Relaxed structures from a DFT study of interstitial Ag in WSe2 (P63/mmc)

They can include metastable forms and reference structures, such as a clean host or a free molecule. Learned potentials proposed many of the starting structures, and made any amorphous part.

A periodic cell (AgSe36W18, charge +1), relaxed in r2SCAN+rVV10:
55
Lattice="9.9001 0 0 4.95 8.5737 0 0 0 13.1509" pbc="T T T"
Se 4.954 0.967 1.724
Se 3.308 3.814 1.724
Se 6.598 3.815 1.724
Se 9.902 3.812 1.719
Se 8.248 6.678 1.719
Se 11.557 6.678 1.718
Se 1.679 0.975 1.781
Se 8.222 0.98 1.783
Se 4.954 6.636 1.784
W 3.321 1.92 3.405
W 6.574 1.921 3.408
W 9.897 1.92 3.412
W 4.948 4.735 3.408
W 8.247 4.765 3.382
W 11.55 4.764 3.38
W 6.609 7.616 3.412
W 9.898 7.625 3.379
W 13.186 7.616 3.411
Se 9.903 3.828 5.049
Se 8.264 6.669 5.049
Se 11.541 6.668 5.048
Se 1.661 0.963 5.059
Se 4.951 0.951 5.062
Se 8.243 0.962 5.061
Se 3.295 3.818 5.063
Se 6.611 3.821 5.065
Se 4.952 6.663 5.061
Se 3.309 1.906 8.096
Se 6.585 1.905 8.095
Se 9.898 1.911 8.083
Se 4.947 4.746 8.095
Se 8.238 4.753 8.08
Se 11.555 4.755 8.082
Se 6.607 7.611 8.084
Se 9.898 7.623 8.082
Se 13.188 7.611 8.085
W 1.664 0.958 9.733
W 8.241 0.959 9.732
W 9.902 3.838 9.736
W 4.953 6.654 9.732
W 8.276 6.653 9.737
W 11.529 6.654 9.739
W 4.952 0.948 9.765
W 3.3 3.81 9.764
W 6.602 3.809 9.763
Se 3.293 1.896 11.426
Se 6.602 1.896 11.425
Se 9.897 1.937 11.361
Se 4.947 4.762 11.425
Se 8.251 4.758 11.42
Se 11.541 4.759 11.42
Se 6.628 7.596 11.363
Se 9.896 7.607 11.42
Se 13.171 7.599 11.362
Ag 14.844 8.571 13.149

A periodic cell (AgSe36W18, charge -1), relaxed in r2SCAN+rVV10:
55
Lattice="9.9001 0 0 4.95 8.5737 0 0 0 13.1509" pbc="T T T"
Se 4.958 0.975 1.73
Se 3.323 3.811 1.736
Se 6.584 3.808 1.746
Se 9.9 3.808 1.722
Se 8.245 6.673 1.728
Se 11.548 6.673 1.734
Se 1.69 0.978 1.77
Se 8.222 0.97 1.777
Se 4.947 6.645 1.77
W 3.334 1.923 3.433
W 6.577 1.916 3.438
W 9.901 1.913 3.409
W 11.556 4.742 3.388
W 4.947 4.755 3.442
W 8.243 4.754 3.39
W 6.601 7.625 3.411
W 9.884 7.644 3.391
W 13.194 7.62 3.417
Se 11.531 6.66 5.049
Se 4.954 0.949 5.089
Se 1.658 0.965 5.073
Se 8.255 0.959 5.078
Se 3.301 3.822 5.089
Se 6.606 3.821 5.084
Se 9.901 3.821 5.053
Se 4.955 6.682 5.081
Se 8.258 6.664 5.055
Se 3.319 1.914 8.095
Se 6.591 1.91 8.089
Se 9.895 1.891 8.063
Se 4.948 4.753 8.092
Se 8.244 4.752 8.061
Se 11.548 4.751 8.056
Se 6.595 7.614 8.066
Se 9.895 7.625 8.055
Se 13.192 7.609 8.072
W 8.249 0.949 9.733
W 1.656 0.953 9.727
W 9.903 3.819 9.702
W 4.949 6.661 9.735
W 8.272 6.658 9.707
W 11.516 6.651 9.712
W 4.965 0.93 9.753
W 3.294 3.832 9.756
W 6.606 3.82 9.754
Se 3.302 1.901 11.41
Se 6.605 1.901 11.417
Se 9.904 1.928 11.374
Se 4.949 4.765 11.422
Se 8.265 4.765 11.398
Se 11.526 4.762 11.409
Se 6.628 7.604 11.368
Se 9.891 7.599 11.414
Se 13.16 7.596 11.373
Ag 14.846 8.572 13.148

A periodic cell (AgSe36W18, atomic moments summing to 0.8 μB), relaxed in r2SCAN+rVV10:
55
Lattice="9.9001 0 0 4.95 8.5737 0 0 0 13.1509" pbc="T T T"
Se 4.956 0.97 1.729
Se 3.315 3.813 1.731
Se 6.591 3.811 1.735
Se 9.901 3.81 1.721
Se 8.246 6.676 1.722
Se 11.553 6.675 1.725
Se 1.686 0.977 1.776
Se 8.222 0.975 1.78
Se 4.95 6.641 1.777
W 3.326 1.922 3.42
W 6.576 1.919 3.424
W 9.899 1.915 3.41
W 4.948 4.744 3.426
W 8.245 4.76 3.385
W 11.552 4.755 3.383
W 6.606 7.621 3.411
W 9.892 7.631 3.385
W 13.189 7.618 3.414
Se 9.902 3.825 5.05
Se 11.536 6.664 5.049
Se 4.953 0.948 5.074
Se 1.659 0.964 5.066
Se 8.249 0.961 5.069
Se 3.297 3.821 5.075
Se 6.609 3.821 5.075
Se 4.953 6.672 5.07
Se 8.261 6.666 5.051
Se 3.314 1.91 8.095
Se 6.589 1.907 8.093
Se 9.896 1.901 8.075
Se 4.947 4.749 8.094
Se 8.24 4.752 8.07
Se 11.552 4.753 8.069
Se 6.601 7.613 8.075
Se 9.896 7.625 8.07
Se 13.19 7.61 8.079
W 1.661 0.956 9.731
W 8.244 0.953 9.733
W 9.902 3.83 9.719
W 4.951 6.658 9.734
W 8.273 6.655 9.721
W 11.523 6.651 9.725
W 4.958 0.942 9.759
W 3.297 3.819 9.761
W 6.605 3.813 9.759
Se 3.297 1.899 11.419
Se 6.604 1.898 11.422
Se 9.9 1.933 11.367
Se 4.949 4.763 11.423
Se 8.258 4.762 11.409
Se 11.534 4.761 11.414
Se 6.628 7.599 11.365
Se 9.894 7.603 11.415
Se 13.165 7.597 11.368
Ag 14.848 8.573 13.148

A periodic cell (AgSe36W18, charge +1), relaxed in r2SCAN+rVV10:
55
Lattice="9.9001 0 0 4.95 8.5737 0 0 0 13.1509" pbc="T T T"
Se 1.645 0.987 1.489
Se 4.955 0.985 1.471
Se 8.268 0.988 1.484
Se 9.91 3.842 1.467
Se 3.3 3.856 1.471
Se 6.618 3.856 1.474
Se 4.96 6.72 1.484
Se 8.25 6.715 1.467
Se 11.568 6.715 1.469
W 3.294 1.936 3.123
W 6.613 1.93 3.12
W 4.952 4.816 3.119
W 8.284 4.817 3.122
W 11.53 4.812 3.123
W 9.902 7.63 3.122
W 9.901 1.945 3.154
W 6.605 7.654 3.154
W 13.206 7.658 3.152
Se 3.276 3.874 4.748
Se 6.649 3.874 4.741
Se 4.955 0.949 4.751
Se 1.663 0.997 4.814
Se 8.252 0.996 4.815
Se 9.911 3.859 4.808
Se 4.959 6.704 4.816
Se 8.267 6.708 4.807
Se 11.555 6.707 4.806
Ag 5.005 2.928 6.515
Se 9.883 1.906 8.226
Se 8.225 4.766 8.217
Se 11.538 4.768 8.22
Se 6.577 7.631 8.226
Se 9.883 7.633 8.22
Se 13.188 7.632 8.226
Se 3.254 1.895 8.274
Se 6.618 1.882 8.29
Se 4.924 4.819 8.297
W 8.265 0.948 9.912
W 1.619 0.954 9.904
W 4.935 0.952 9.912
W 3.274 3.826 9.914
W 6.601 3.829 9.914
W 9.886 3.822 9.879
W 4.937 6.716 9.915
W 8.236 6.679 9.88
W 11.54 6.681 9.883
Se 8.245 4.777 11.548
Se 11.522 4.776 11.548
Se 9.883 7.616 11.547
Se 3.275 1.907 11.562
Se 6.593 1.907 11.562
Se 9.888 1.922 11.562
Se 4.934 4.781 11.562
Se 6.595 7.629 11.563
Se 13.173 7.625 11.57

A periodic cell (AgSe76W38, charge -1), relaxed in r2SCAN+rVV10:
115
Lattice="-11.5501 -8.5737 0 -13.2001 5.7158 0 -6.6001 0 -13.1509" pbc="T T T"
Se -21.453 -4.765 -11.469
Se -18.146 -4.779 -11.467
Se -14.837 -4.762 -11.485
Se -24.755 -4.747 -11.482
Se -26.399 -1.885 -11.469
Se -23.099 -1.894 -11.497
Se -19.795 -1.911 -11.483
Se -16.493 -1.913 -11.492
Se -13.182 -1.894 -11.492
Se -9.876 -1.887 -11.465
Se -24.734 0.966 -11.483
Se -21.436 0.958 -11.473
Se -18.155 0.957 -11.473
Se -14.855 0.968 -11.495
Se -11.543 0.969 -11.48
Se -16.514 3.829 -11.466
Se -16.461 -7.599 -11.393
Se -8.277 0.974 -11.392
Se -19.798 3.785 -11.393
W -18.149 -6.653 -9.76
W -14.81 -6.627 -9.764
W -26.404 -3.796 -9.809
W -23.102 -3.788 -9.818
W -19.797 -3.812 -9.81
W -16.485 -3.814 -9.815
W -13.196 -3.801 -9.821
W -21.454 -0.954 -9.82
W -18.14 -0.954 -9.823
W -24.736 -0.942 -9.817
W -14.845 -0.941 -9.835
W -11.54 -0.932 -9.814
W -8.252 -0.949 -9.754
W -23.087 1.913 -9.809
W -19.798 1.88 -9.764
W -16.5 1.911 -9.814
W -13.204 1.911 -9.824
W -9.931 1.925 -9.765
W -18.144 4.76 -9.756
Se -11.545 -4.751 -8.156
Se -19.792 -1.901 -8.16
Se -16.485 -1.899 -8.166
Se -13.197 -1.891 -8.164
Se -14.848 0.955 -8.162
Se -13.199 3.817 -8.161
Se -16.478 -7.603 -8.105
Se -21.46 -4.733 -8.132
Se -18.142 -4.735 -8.132
Se -14.83 -4.726 -8.126
Se -26.369 -1.898 -8.133
Se -23.097 -1.896 -8.148
Se -9.919 -1.907 -8.128
Se -21.46 0.935 -8.133
Se -18.131 0.932 -8.138
Se -11.577 0.958 -8.131
Se -8.262 0.971 -8.1
Se -19.8 3.796 -8.093
Se -16.478 3.801 -8.129
Se -11.55 -6.653 -5.058
Se -23.087 -3.829 -5.051
Se -18.151 -6.675 -4.99
Se -14.871 -6.659 -5.022
Se -19.772 -3.816 -5.02
Se -16.502 -3.813 -4.989
Se -13.219 -3.79 -5.013
Se -9.889 -3.792 -5.018
Se -21.431 -0.951 -5.022
Se -18.152 -0.967 -4.987
Se -14.865 -0.959 -4.985
Se -11.558 -0.957 -4.991
Se -8.253 -0.962 -5.003
Se -4.98 -0.96 -5.018
Se -19.805 1.894 -4.995
Se -16.519 1.868 -5.025
Se -13.207 1.877 -5.019
Se -9.89 1.876 -5.019
Se -14.871 4.745 -5.046
W -13.205 -7.617 -3.395
W -21.418 -4.783 -3.386
W -11.552 -4.738 -3.387
W -23.098 -1.909 -3.397
W -16.54 3.769 -3.387
W -13.2 3.795 -3.392
W -18.146 -4.769 -3.327
W -14.849 -4.769 -3.337
W -8.262 -4.771 -3.342
W -19.809 -1.926 -3.337
W -16.505 -1.917 -3.316
W -13.209 -1.904 -3.328
W -9.895 -1.904 -3.331
W -6.614 -1.916 -3.334
W -18.153 0.943 -3.33
W -8.248 0.93 -3.333
W -4.945 0.938 -3.342
W -14.864 0.956 -3.336
W -11.553 0.954 -3.341
Se -11.552 -6.643 -1.758
Se -23.072 -3.832 -1.759
Se -14.889 4.74 -1.759
Se -14.836 -6.687 -1.685
Se -19.807 -3.827 -1.671
Se -16.495 -3.826 -1.656
Se -13.195 -3.815 -1.678
Se -9.913 -3.816 -1.678
Se -6.616 -3.824 -1.668
Se -21.474 -0.97 -1.686
Se -18.167 -0.963 -1.659
Se -8.251 -0.964 -1.654
Se -4.951 -0.972 -1.682
Se -14.857 -0.945 -1.659
Se -11.555 -0.947 -1.668
Se -16.512 1.904 -1.666
Se -13.204 1.921 -1.684
Se -9.897 1.907 -1.682
Se -6.594 1.889 -1.669
Ag -0.001 -0.001 0

A periodic cell (AgSe76W38, atomic moments summing to 0.8 μB), relaxed in r2SCAN+rVV10:
115
Lattice="-11.5501 -8.5737 0 -13.2001 5.7158 0 -6.6001 0 -13.1509" pbc="T T T"
Se -24.758 -4.751 -11.489
Se -21.455 -4.764 -11.477
Se -18.148 -4.78 -11.473
Se -14.839 -4.762 -11.485
Se -26.399 -1.891 -11.477
Se -23.1 -1.899 -11.5
Se -19.798 -1.912 -11.49
Se -16.497 -1.914 -11.498
Se -13.187 -1.895 -11.498
Se -9.88 -1.889 -11.471
Se -24.738 0.964 -11.49
Se -21.441 0.954 -11.479
Se -18.156 0.953 -11.48
Se -14.859 0.965 -11.499
Se -11.549 0.967 -11.483
Se -16.517 3.826 -11.472
Se -16.463 -7.598 -11.394
Se -8.282 0.975 -11.394
Se -19.8 3.777 -11.394
W -18.15 -6.652 -9.764
W -14.811 -6.636 -9.775
W -26.405 -3.8 -9.816
W -23.103 -3.796 -9.826
W -19.8 -3.813 -9.817
W -16.491 -3.813 -9.821
W -13.196 -3.799 -9.829
W -21.454 -0.955 -9.827
W -18.143 -0.957 -9.829
W -8.258 -0.954 -9.762
W -24.74 -0.946 -9.825
W -14.848 -0.946 -9.84
W -11.545 -0.938 -9.821
W -23.092 1.912 -9.817
W -19.799 1.87 -9.776
W -16.505 1.908 -9.82
W -13.208 1.91 -9.83
W -9.936 1.928 -9.776
W -18.141 4.758 -9.762
Se -11.548 -4.754 -8.164
Se -23.098 -1.899 -8.159
Se -19.795 -1.902 -8.166
Se -16.489 -1.901 -8.17
Se -13.201 -1.893 -8.17
Se -14.851 0.951 -8.169
Se -13.2 3.815 -8.166
Se -16.478 -7.604 -8.115
Se -21.461 -4.735 -8.14
Se -18.145 -4.736 -8.137
Se -14.833 -4.729 -8.139
Se -26.37 -1.9 -8.14
Se -9.921 -1.909 -8.136
Se -21.463 0.933 -8.141
Se -18.133 0.93 -8.143
Se -11.579 0.957 -8.142
Se -8.268 0.97 -8.112
Se -19.801 3.79 -8.109
Se -16.48 3.8 -8.135
Se -18.149 -6.673 -4.985
Se -14.87 -6.657 -5.016
Se -11.549 -6.648 -5.042
Se -23.082 -3.827 -5.039
Se -19.77 -3.814 -5.01
Se -16.498 -3.809 -4.982
Se -13.217 -3.787 -5.008
Se -9.886 -3.79 -5.01
Se -18.148 -0.965 -4.981
Se -14.861 -0.957 -4.981
Se -11.554 -0.956 -4.985
Se -8.251 -0.958 -4.992
Se -4.979 -0.957 -5.011
Se -21.429 -0.949 -5.015
Se -19.802 1.896 -4.987
Se -16.517 1.871 -5.012
Se -13.205 1.878 -5.014
Se -9.888 1.877 -5.011
Se -14.872 4.746 -5.037
W -13.208 -7.616 -3.389
W -21.414 -4.786 -3.375
W -11.55 -4.728 -3.375
W -23.091 -1.904 -3.389
W -16.539 3.778 -3.376
W -13.2 3.794 -3.387
W -18.142 -4.768 -3.321
W -14.845 -4.766 -3.331
W -8.258 -4.769 -3.334
W -19.804 -1.919 -3.33
W -16.501 -1.912 -3.311
W -13.206 -1.901 -3.322
W -9.896 -1.902 -3.324
W -6.61 -1.912 -3.326
W -18.154 0.941 -3.322
W -8.246 0.938 -3.325
W -4.945 0.942 -3.335
W -14.858 0.955 -3.33
W -11.55 0.956 -3.334
Se -11.55 -6.635 -1.757
Se -23.068 -3.833 -1.757
Se -14.886 4.74 -1.757
Se -14.833 -6.684 -1.679
Se -19.801 -3.825 -1.668
Se -16.491 -3.822 -1.652
Se -13.194 -3.81 -1.671
Se -9.908 -3.812 -1.672
Se -6.612 -3.822 -1.662
Se -21.47 -0.968 -1.68
Se -18.163 -0.963 -1.653
Se -8.25 -0.959 -1.651
Se -4.951 -0.967 -1.674
Se -14.853 -0.944 -1.653
Se -11.552 -0.945 -1.661
Se -16.51 1.904 -1.666
Se -13.202 1.922 -1.679
Se -9.895 1.906 -1.674
Se -6.591 1.893 -1.662
Ag 0 0 -0.001

A periodic cell (AgSe76W38, charge +1), relaxed in r2SCAN+rVV10:
115
Lattice="-11.5501 -8.5737 0 -13.2001 5.7158 0 -6.6001 0 -13.1509" pbc="T T T"
Se -24.759 -4.754 -11.49
Se -21.455 -4.76 -11.48
Se -18.148 -4.779 -11.472
Se -14.84 -4.76 -11.482
Se -26.397 -1.895 -11.48
Se -23.099 -1.902 -11.498
Se -19.799 -1.913 -11.491
Se -16.499 -1.913 -11.498
Se -13.189 -1.894 -11.498
Se -9.882 -1.891 -11.472
Se -18.154 0.949 -11.482
Se -24.74 0.963 -11.491
Se -21.446 0.951 -11.481
Se -14.86 0.962 -11.497
Se -11.554 0.965 -11.482
Se -16.517 3.824 -11.471
Se -16.464 -7.598 -11.39
Se -8.283 0.976 -11.39
Se -19.799 3.773 -11.389
W -18.149 -6.649 -9.763
W -14.811 -6.642 -9.784
W -26.404 -3.804 -9.817
W -23.104 -3.801 -9.827
W -19.8 -3.813 -9.818
W -16.496 -3.811 -9.821
W -13.194 -3.797 -9.83
W -21.453 -0.956 -9.828
W -18.145 -0.959 -9.829
W -8.264 -0.957 -9.762
W -24.742 -0.948 -9.827
W -14.85 -0.949 -9.839
W -11.548 -0.943 -9.821
W -23.094 1.911 -9.818
W -19.799 1.863 -9.784
W -16.506 1.907 -9.82
W -13.21 1.91 -9.829
W -9.938 1.931 -9.785
W -18.136 4.757 -9.762
Se -11.549 -4.756 -8.166
Se -23.098 -1.901 -8.163
Se -19.797 -1.902 -8.166
Se -16.491 -1.901 -8.168
Se -13.203 -1.893 -8.169
Se -14.853 0.949 -8.169
Se -13.2 3.814 -8.165
Se -16.475 -7.604 -8.119
Se -21.461 -4.736 -8.144
Se -18.145 -4.735 -8.136
Se -14.834 -4.732 -8.146
Se -26.371 -1.902 -8.144
Se -9.921 -1.91 -8.136
Se -21.464 0.933 -8.144
Se -18.134 0.929 -8.145
Se -11.579 0.957 -8.146
Se -8.271 0.97 -8.118
Se -19.8 3.786 -8.118
Se -16.48 3.799 -8.135
Se -18.15 -6.672 -4.986
Se -14.87 -6.657 -5.015
Se -11.55 -6.644 -5.033
Se -23.079 -3.828 -5.032
Se -19.771 -3.815 -5.005
Se -16.497 -3.807 -4.981
Se -13.216 -3.787 -5.006
Se -9.887 -3.791 -5.006
Se -18.147 -0.965 -4.982
Se -14.859 -0.957 -4.982
Se -11.553 -0.956 -4.985
Se -8.252 -0.957 -4.988
Se -4.979 -0.956 -5.007
Se -21.429 -0.948 -5.014
Se -19.801 1.898 -4.985
Se -16.516 1.874 -5.005
Se -13.205 1.877 -5.015
Se -9.89 1.878 -5.007
Se -14.875 4.746 -5.032
W -13.214 -7.615 -3.389
W -21.412 -4.789 -3.366
W -11.551 -4.721 -3.366
W -23.086 -1.901 -3.388
W -16.54 3.784 -3.367
W -13.201 3.791 -3.388
W -18.14 -4.768 -3.321
W -14.844 -4.765 -3.33
W -8.256 -4.769 -3.333
W -19.802 -1.915 -3.33
W -16.5 -1.909 -3.312
W -13.205 -1.899 -3.321
W -9.897 -1.902 -3.323
W -6.608 -1.91 -3.324
W -18.156 0.939 -3.321
W -8.247 0.944 -3.323
W -4.946 0.946 -3.334
W -14.854 0.953 -3.33
W -11.55 0.955 -3.332
Se -11.55 -6.632 -1.761
Se -23.067 -3.834 -1.761
Se -14.886 4.74 -1.762
Se -14.833 -6.682 -1.679
Se -19.797 -3.823 -1.669
Se -16.49 -3.82 -1.653
Se -13.196 -3.807 -1.668
Se -9.905 -3.809 -1.67
Se -6.61 -3.821 -1.66
Se -21.468 -0.967 -1.679
Se -18.161 -0.964 -1.653
Se -8.251 -0.956 -1.653
Se -4.953 -0.962 -1.671
Se -14.851 -0.944 -1.653
Se -11.551 -0.945 -1.66
Se -16.51 1.902 -1.669
Se -13.202 1.921 -1.678
Se -9.895 1.902 -1.67
Se -6.591 1.896 -1.66
Ag -0.002 -0.002 0

A periodic cell (AgSe76W38, charge +1), relaxed in r2SCAN+rVV10:
115
Lattice="-11.5501 -8.5737 0 -13.2001 5.7158 0 -6.6001 0 -13.1509" pbc="T T T"
Se -16.513 -7.62 -11.585
Se -24.724 -4.778 -11.573
Se -18.171 -4.748 -11.574
Se -14.865 -4.735 -11.604
Se -26.389 -1.922 -11.605
Se -23.067 -1.906 -11.585
Se -19.79 -1.889 -11.552
Se -16.504 -1.865 -11.574
Se -13.189 -1.865 -11.584
Se -9.875 -1.863 -11.574
Se -24.715 0.981 -11.604
Se -21.41 0.967 -11.575
Se -18.139 0.967 -11.553
Se -14.839 0.966 -11.552
Se -8.245 0.973 -11.55
Se -19.79 3.825 -11.552
Se -16.503 3.798 -11.575
Se -21.443 -4.756 -11.55
Se -11.533 0.967 -11.549
W -14.854 -6.664 -9.961
W -13.19 -3.78 -9.96
W -24.726 -0.948 -9.961
W -18.138 -6.649 -9.9
W -26.389 -3.844 -9.936
W -23.096 -3.798 -9.898
W -19.801 -3.796 -9.889
W -16.53 -3.774 -9.936
W -21.445 -0.934 -9.9
W -18.144 -0.932 -9.888
W -14.841 -0.945 -9.899
W -11.537 -0.944 -9.898
W -8.235 -0.93 -9.889
W -23.05 1.943 -9.936
W -19.782 1.92 -9.889
W -16.493 1.912 -9.888
W -13.186 1.909 -9.887
W -9.891 1.919 -9.879
W -18.134 4.778 -9.901
Se -14.873 -4.732 -8.334
Se -11.505 -4.73 -8.335
Se -26.39 -1.931 -8.335
Se -16.47 -7.596 -8.25
Se -21.45 -4.743 -8.221
Se -18.142 -4.741 -8.237
Se -23.108 -1.88 -8.248
Se -19.8 -1.885 -8.227
Se -16.495 -1.893 -8.237
Se -13.189 -1.913 -8.247
Se -9.881 -1.892 -8.237
Se -21.438 0.974 -8.238
Se -18.139 0.967 -8.217
Se -14.839 0.955 -8.225
Se -11.539 0.954 -8.22
Se -8.228 0.974 -8.222
Se -19.78 3.832 -8.227
Se -16.484 3.821 -8.238
Se -13.194 3.818 -8.236
Ag -13.186 -5.706 -6.576
Se -18.163 -6.689 -4.915
Se -23.105 -3.824 -4.913
Se -19.801 -3.831 -4.924
Se -16.492 -3.836 -4.904
Se -9.931 -3.837 -4.901
Se -21.458 -0.976 -4.912
Se -18.151 -0.974 -4.929
Se -14.856 -0.96 -4.914
Se -11.566 -0.963 -4.913
Se -8.272 -0.975 -4.925
Se -4.97 -0.967 -4.916
Se -19.823 1.882 -4.929
Se -16.512 1.902 -4.931
Se -13.212 1.902 -4.925
Se -9.911 1.89 -4.933
Se -14.862 4.77 -4.905
Se -14.893 -6.701 -4.824
Se -11.527 -6.704 -4.815
Se -13.212 -3.783 -4.813
W -21.456 -4.785 -3.262
W -18.156 -4.782 -3.251
W -8.264 -4.783 -3.251
W -19.8 -1.921 -3.261
W -16.504 -1.919 -3.252
W -6.616 -1.929 -3.263
W -18.16 0.938 -3.271
W -14.865 0.948 -3.263
W -11.557 0.945 -3.262
W -8.268 0.937 -3.263
W -16.514 3.801 -3.254
W -13.209 3.802 -3.252
W -13.213 -7.652 -3.193
W -14.876 -4.77 -3.192
W -11.547 -4.769 -3.189
W -23.07 -1.943 -3.214
W -13.211 -1.87 -3.213
W -9.917 -1.921 -3.25
W -4.998 0.916 -3.219
Se -23.097 -3.852 -1.575
Se -19.81 -3.828 -1.598
Se -16.533 -3.811 -1.567
Se -9.889 -3.813 -1.565
Se -6.606 -3.831 -1.601
Se -21.43 -0.968 -1.575
Se -18.157 -0.961 -1.601
Se -8.261 -0.968 -1.599
Se -4.976 -0.993 -1.58
Se -14.878 -0.938 -1.576
Se -11.546 -0.94 -1.574
Se -16.518 1.892 -1.602
Se -13.211 1.892 -1.599
Se -9.91 1.889 -1.598
Se -6.639 1.889 -1.578
Se -14.863 4.723 -1.568
Se -14.886 -6.698 -1.548
Se -11.538 -6.699 -1.547
Se -13.213 -3.795 -1.546

A periodic cell (AgSe36W18, charge +1), relaxed in r2SCAN+rVV10:
55
Lattice="9.9001 0 0 4.95 8.5737 0 0 0 13.1509" pbc="T T T"
Ag 3.279 1.897 0.363
Se 6.611 3.818 1.745
Se 9.899 3.816 1.741
Se 8.253 6.667 1.741
Se 11.55 6.669 1.746
Se 1.506 0.871 1.783
Se 5.089 0.882 1.774
Se 8.249 0.961 1.752
Se 3.307 3.969 1.774
Se 4.955 6.665 1.751
W 3.294 1.901 3.359
W 6.623 1.924 3.43
W 9.865 1.923 3.431
W 4.978 4.773 3.429
W 8.254 4.765 3.406
W 11.521 4.777 3.424
W 6.597 7.581 3.43
W 9.899 7.588 3.423
W 13.195 7.617 3.413
Se 1.667 0.963 5.044
Se 4.933 0.963 5.042
Se 3.301 3.791 5.042
Se 8.247 0.947 5.09
Se 6.619 3.822 5.09
Se 9.894 3.821 5.089
Se 4.944 6.669 5.09
Se 8.255 6.66 5.088
Se 11.555 6.671 5.088
Se 3.301 1.906 8.078
Se 6.626 1.916 8.077
Se 9.873 1.911 8.077
Se 4.973 4.778 8.077
Se 8.251 4.764 8.121
Se 11.525 4.778 8.075
Se 6.592 7.593 8.077
Se 9.902 7.592 8.075
Se 13.197 7.618 8.118
W 1.598 0.922 9.703
W 5.013 0.918 9.704
W 3.302 3.883 9.705
W 8.253 0.966 9.766
W 6.596 3.808 9.765
W 9.916 3.805 9.764
W 4.963 6.664 9.766
W 8.253 6.687 9.764
W 11.539 6.662 9.764
Se 3.302 1.905 11.174
Se 6.591 1.895 11.423
Se 9.909 1.893 11.422
Se 4.94 4.757 11.423
Se 8.251 4.762 11.424
Se 11.556 4.758 11.425
Se 6.595 7.631 11.423
Se 9.901 7.627 11.425
Se 13.196 7.616 11.425

A periodic cell (AgSe36W18, charge +1), relaxed in HSE06:
55
Lattice="9.9001 0 0 4.95 8.5737 0 0 0 13.1509" pbc="T T T"
Se 4.954 0.966 1.741
Se 3.309 3.814 1.741
Se 6.599 3.815 1.742
Se 9.902 3.811 1.737
Se 8.247 6.678 1.736
Se 11.557 6.678 1.736
Se 1.677 0.974 1.794
Se 8.223 0.978 1.796
Se 4.954 6.638 1.797
W 3.318 1.918 3.406
W 6.574 1.92 3.409
W 9.896 1.919 3.414
W 4.947 4.737 3.41
W 8.247 4.764 3.385
W 11.548 4.763 3.384
W 6.608 7.615 3.414
W 9.896 7.624 3.383
W 13.185 7.615 3.414
Se 1.662 0.963 5.049
Se 9.903 3.828 5.039
Se 8.264 6.669 5.039
Se 11.54 6.667 5.038
Se 4.951 0.951 5.051
Se 8.243 0.963 5.05
Se 3.295 3.818 5.051
Se 6.612 3.821 5.054
Se 4.952 6.663 5.05
Se 3.31 1.907 8.106
Se 6.586 1.905 8.105
Se 9.898 1.911 8.094
Se 4.947 4.746 8.105
Se 8.238 4.753 8.09
Se 11.555 4.755 8.093
Se 6.607 7.611 8.094
Se 9.898 7.623 8.093
Se 13.188 7.61 8.096
W 1.665 0.959 9.731
W 8.242 0.959 9.73
W 9.903 3.836 9.735
W 4.954 6.655 9.73
W 8.275 6.654 9.735
W 11.531 6.655 9.738
W 4.954 0.95 9.761
W 3.302 3.811 9.761
W 6.603 3.81 9.759
Se 9.897 1.935 11.348
Se 6.626 7.597 11.349
Se 13.172 7.6 11.349
Se 3.293 1.896 11.408
Se 6.602 1.896 11.408
Se 4.947 4.763 11.408
Se 8.251 4.759 11.403
Se 11.541 4.759 11.403
Se 9.896 7.607 11.403
Ag 14.845 8.571 13.148

A periodic cell (AgSe36W18, net moment 1 μB), relaxed in HSE06:
55
Lattice="9.9001 0 0 4.95 8.5737 0 0 0 13.1509" pbc="T T T"
Se 4.956 0.971 1.748
Se 3.316 3.813 1.749
Se 9.901 3.81 1.74
Se 8.246 6.676 1.742
Se 11.553 6.675 1.745
Se 1.683 0.976 1.79
Se 8.223 0.973 1.794
Se 6.591 3.811 1.754
Se 4.949 6.643 1.792
W 3.324 1.921 3.423
W 6.577 1.918 3.427
W 9.898 1.914 3.414
W 4.947 4.745 3.429
W 8.244 4.76 3.391
W 11.551 4.753 3.389
W 6.604 7.62 3.415
W 9.89 7.63 3.39
W 13.188 7.617 3.418
Se 9.902 3.825 5.041
Se 8.26 6.667 5.043
Se 11.535 6.663 5.04
Se 4.953 0.949 5.065
Se 1.66 0.964 5.057
Se 8.249 0.961 5.06
Se 3.297 3.821 5.065
Se 6.609 3.821 5.065
Se 4.954 6.673 5.062
Se 3.314 1.91 8.104
Se 6.589 1.907 8.102
Se 9.896 1.901 8.082
Se 4.948 4.749 8.103
Se 8.241 4.752 8.079
Se 11.552 4.752 8.079
Se 6.6 7.613 8.084
Se 9.896 7.625 8.079
Se 13.19 7.61 8.088
W 1.662 0.956 9.726
W 8.246 0.954 9.729
W 9.903 3.828 9.716
W 4.952 6.66 9.73
W 8.272 6.656 9.717
W 11.525 6.653 9.721
W 4.96 0.943 9.754
W 3.299 3.821 9.755
W 6.605 3.814 9.754
Se 3.297 1.899 11.399
Se 6.604 1.898 11.402
Se 9.901 1.931 11.353
Se 4.949 4.764 11.404
Se 8.259 4.763 11.39
Se 11.534 4.761 11.395
Se 6.627 7.601 11.35
Se 9.893 7.603 11.396
Se 13.166 7.598 11.353
Ag 14.848 8.573 13.148
